Relaxed structures: TaMoSe3Te

In TaMoSe3Te, every Ta atom was replaced by V, Nb or W. Each began in the structure of TaMoSe3Te, and the atoms and the lattice relaxed within its symmetry.

TaMoSe3Te (P3m1), relaxed in r2SCAN+D3(BJ) (our DFT code):
{"group": "P3m1", "cell": {"a": 3.434, "c": 13.189}, "sites": [["Mo", "1a", 0, 0, 0.7388], ["Se", "1a", 0, 0, 0.1285], ["Se", "1a", 0, 0, 0.3807], ["Se", "1c", "2/3", "1/3", 0.6183], ["Ta", "1c", "2/3", "1/3", 0.2547], ["Te", "1c", "2/3", "1/3", 0.879]]}

TaMoSe3Te (P3m1), relaxed in vdW-DF2 (VASP):
{"group": "P3m1", "cell": {"a": 3.586, "c": 13.883}, "sites": [["Mo", "1a", 0, 0, 0.7383], ["Se", "1a", 0, 0, 0.1329], ["Se", "1a", 0, 0, 0.3777], ["Se", "1c", "2/3", "1/3", 0.621], ["Ta", "1c", "2/3", "1/3", 0.2555], ["Te", "1c", "2/3", "1/3", 0.8746]]}

TaMoSe3Te (P3m1), relaxed in HSE06+D3(BJ) (our DFT code):
{"group": "P3m1", "cell": {"a": 3.363, "c": 12.627}, "sites": [["Mo", "1a", 0, 0, 0.7395], ["Se", "1a", 0, 0, 0.1213], ["Se", "1a", 0, 0, 0.3861], ["Se", "1c", "2/3", "1/3", 0.6139], ["Ta", "1c", "2/3", "1/3", 0.2536], ["Te", "1c", "2/3", "1/3", 0.8856]]}

TaMoSe3Te (P3m1), relaxed in optB88-vdW (CP2K):
{"group": "P3m1", "cell": {"a": 3.483, "c": 13.415}, "sites": [["Mo", "1a", 0, 0, 0.7381], ["Se", "1a", 0, 0, 0.1299], ["Se", "1a", 0, 0, 0.3801], ["Se", "1c", "2/3", "1/3", 0.6182], ["Ta", "1c", "2/3", "1/3", 0.2551], ["Te", "1c", "2/3", "1/3", 0.8785]]}

VMoSe3Te (P3m1), spin-polarized, relaxed in r2SCAN+D3(BJ) (our DFT code):
{"group": "P3m1", "cell": {"a": 3.382, "c": 13.065}, "sites": [["Mo", "1a", 0, 0, 0.7377], ["Se", "1a", 0, 0, 0.1357], ["Se", "1a", 0, 0, 0.3752], ["Se", "1c", "2/3", "1/3", 0.6147], ["Te", "1c", "2/3", "1/3", 0.8809], ["V", "1c", "2/3", "1/3", 0.2557]]}

VMoSe3Te (P3m1), spin-polarized, relaxed in rVV10 (our DFT code):
{"group": "P3m1", "cell": {"a": 3.433, "c": 13.164}, "sites": [["Mo", "1a", 0, 0, 0.7374], ["Se", "1a", 0, 0, 0.1348], ["Se", "1a", 0, 0, 0.3764], ["Se", "1c", "2/3", "1/3", 0.6131], ["Te", "1c", "2/3", "1/3", 0.8823], ["V", "1c", "2/3", "1/3", 0.256]]}

VMoSe3Te (P3m1), spin-polarized, relaxed in vdW-DF2 (VASP):
{"group": "P3m1", "cell": {"a": 3.538, "c": 13.749}, "sites": [["Mo", "1a", 0, 0, 0.7375], ["Se", "1a", 0, 0, 0.1396], ["Se", "1a", 0, 0, 0.3724], ["Se", "1c", "2/3", "1/3", 0.6179], ["Te", "1c", "2/3", "1/3", 0.8763], ["V", "1c", "2/3", "1/3", 0.2562]]}

VMoSe3Te (P3m1), spin-polarized, relaxed in HSE06+D3(BJ) (our DFT code):
{"group": "P3m1", "cell": {"a": 3.313, "c": 12.499}, "sites": [["Mo", "1a", 0, 0, 0.7383], ["Se", "1a", 0, 0, 0.1302], ["Se", "1a", 0, 0, 0.3791], ["Se", "1c", "2/3", "1/3", 0.6099], ["Te", "1c", "2/3", "1/3", 0.8876], ["V", "1c", "2/3", "1/3", 0.2549]]}

NbMoSe3Te (P3m1), relaxed in r2SCAN+D3(BJ) (our DFT code):
{"group": "P3m1", "cell": {"a": 3.441, "c": 13.105}, "sites": [["Mo", "1a", 0, 0, 0.7388], ["Nb", "1c", "2/3", "1/3", 0.2545], ["Se", "1a", 0, 0, 0.1273], ["Se", "1a", 0, 0, 0.3816], ["Se", "1c", "2/3", "1/3", 0.618], ["Te", "1c", "2/3", "1/3", 0.8798]]}

NbMoSe3Te (P3m1), relaxed in rVV10 (our DFT code):
{"group": "P3m1", "cell": {"a": 3.495, "c": 13.217}, "sites": [["Mo", "1a", 0, 0, 0.7386], ["Nb", "1c", "2/3", "1/3", 0.2545], ["Se", "1a", 0, 0, 0.1262], ["Se", "1a", 0, 0, 0.3829], ["Se", "1c", "2/3", "1/3", 0.6166], ["Te", "1c", "2/3", "1/3", 0.8811]]}

NbMoSe3Te (P3m1), relaxed in vdW-DF2 (VASP):
{"group": "P3m1", "cell": {"a": 3.593, "c": 13.813}, "sites": [["Mo", "1a", 0, 0, 0.7383], ["Nb", "1c", "2/3", "1/3", 0.2554], ["Se", "1a", 0, 0, 0.1322], ["Se", "1a", 0, 0, 0.3783], ["Se", "1c", "2/3", "1/3", 0.6208], ["Te", "1c", "2/3", "1/3", 0.8751]]}

NbMoSe3Te (P3m1), relaxed in HSE06+D3(BJ) (our DFT code):
{"group": "P3m1", "cell": {"a": 3.362, "c": 12.533}, "sites": [["Mo", "1a", 0, 0, 0.7396], ["Nb", "1c", "2/3", "1/3", 0.2532], ["Se", "1a", 0, 0, 0.1203], ["Se", "1a", 0, 0, 0.3866], ["Se", "1c", "2/3", "1/3", 0.6133], ["Te", "1c", "2/3", "1/3", 0.887]]}

NbMoSe3Te (P3m1), relaxed in optB88-vdW (CP2K):
{"group": "P3m1", "cell": {"a": 3.491, "c": 13.342}, "sites": [["Mo", "1a", 0, 0, 0.738], ["Nb", "1c", "2/3", "1/3", 0.255], ["Se", "1a", 0, 0, 0.1288], ["Se", "1a", 0, 0, 0.3812], ["Se", "1c", "2/3", "1/3", 0.6179], ["Te", "1c", "2/3", "1/3", 0.8791]]}

WMoSe3Te (P3m1), relaxed in rVV10 (our DFT code):
{"group": "P3m1", "cell": {"a": 3.411, "c": 13.441}, "sites": [["Mo", "1a", 0, 0, 0.7385], ["Se", "1a", 0, 0, 0.1305], ["Se", "1a", 0, 0, 0.3798], ["Se", "1c", "2/3", "1/3", 0.6155], ["Te", "1c", "2/3", "1/3", 0.8806], ["W", "1c", "2/3", "1/3", 0.2551]]}

WMoSe3Te (P3m1), relaxed in vdW-DF2 (VASP):
{"group": "P3m1", "cell": {"a": 3.509, "c": 14.004}, "sites": [["Mo", "1a", 0, 0, 0.7383], ["Se", "1a", 0, 0, 0.1356], ["Se", "1a", 0, 0, 0.3756], ["Se", "1c", "2/3", "1/3", 0.6198], ["Te", "1c", "2/3", "1/3", 0.8751], ["W", "1c", "2/3", "1/3", 0.2555]]}

WMoSe3Te (P3m1), relaxed in HSE06+D3(BJ) (our DFT code):
{"group": "P3m1", "cell": {"a": 3.283, "c": 12.756}, "sites": [["Mo", "1a", 0, 0, 0.7394], ["Se", "1a", 0, 0, 0.1246], ["Se", "1a", 0, 0, 0.3835], ["Se", "1c", "2/3", "1/3", 0.6123], ["Te", "1c", "2/3", "1/3", 0.8863], ["W", "1c", "2/3", "1/3", 0.2539]]}

VMoSe3Te (P3m1), held on the lattice of TaMoSe3Te, spin-polarized, relaxed in r2SCAN+D3(BJ) (our DFT code):
{"group": "P3m1", "cell": {"a": 3.433, "c": 13.186}, "sites": [["Mo", "1a", 0, 0, 0.7375], ["Se", "1a", 0, 0, 0.1378], ["Se", "1a", 0, 0, 0.3736], ["Se", "1c", "2/3", "1/3", 0.617], ["Te", "1c", "2/3", "1/3", 0.8781], ["V", "1c", "2/3", "1/3", 0.2559]]}

VMoSe3Te (P3m1), held on the lattice of TaMoSe3Te, spin-polarized, relaxed in rVV10 (our DFT code):
{"group": "P3m1", "cell": {"a": 3.488, "c": 13.295}, "sites": [["Mo", "1a", 0, 0, 0.7375], ["Se", "1a", 0, 0, 0.1368], ["Se", "1a", 0, 0, 0.3746], ["Se", "1c", "2/3", "1/3", 0.6156], ["Te", "1c", "2/3", "1/3", 0.8795], ["V", "1c", "2/3", "1/3", 0.256]]}

VMoSe3Te (P3m1), held on the lattice of TaMoSe3Te, spin-polarized, relaxed in vdW-DF2 (VASP):
{"group": "P3m1", "cell": {"a": 3.586, "c": 13.883}, "sites": [["Mo", "1a", 0, 0, 0.7374], ["Se", "1a", 0, 0, 0.1414], ["Se", "1a", 0, 0, 0.3709], ["Se", "1c", "2/3", "1/3", 0.62], ["Te", "1c", "2/3", "1/3", 0.874], ["V", "1c", "2/3", "1/3", 0.2564]]}

VMoSe3Te (P3m1), held on the lattice of TaMoSe3Te, spin-polarized, relaxed in HSE06+D3(BJ) (our DFT code):
{"group": "P3m1", "cell": {"a": 3.363, "c": 12.624}, "sites": [["Mo", "1a", 0, 0, 0.7384], ["Se", "1a", 0, 0, 0.132], ["Se", "1a", 0, 0, 0.3771], ["Se", "1c", "2/3", "1/3", 0.6126], ["Te", "1c", "2/3", "1/3", 0.8851], ["V", "1c", "2/3", "1/3", 0.2547]]}
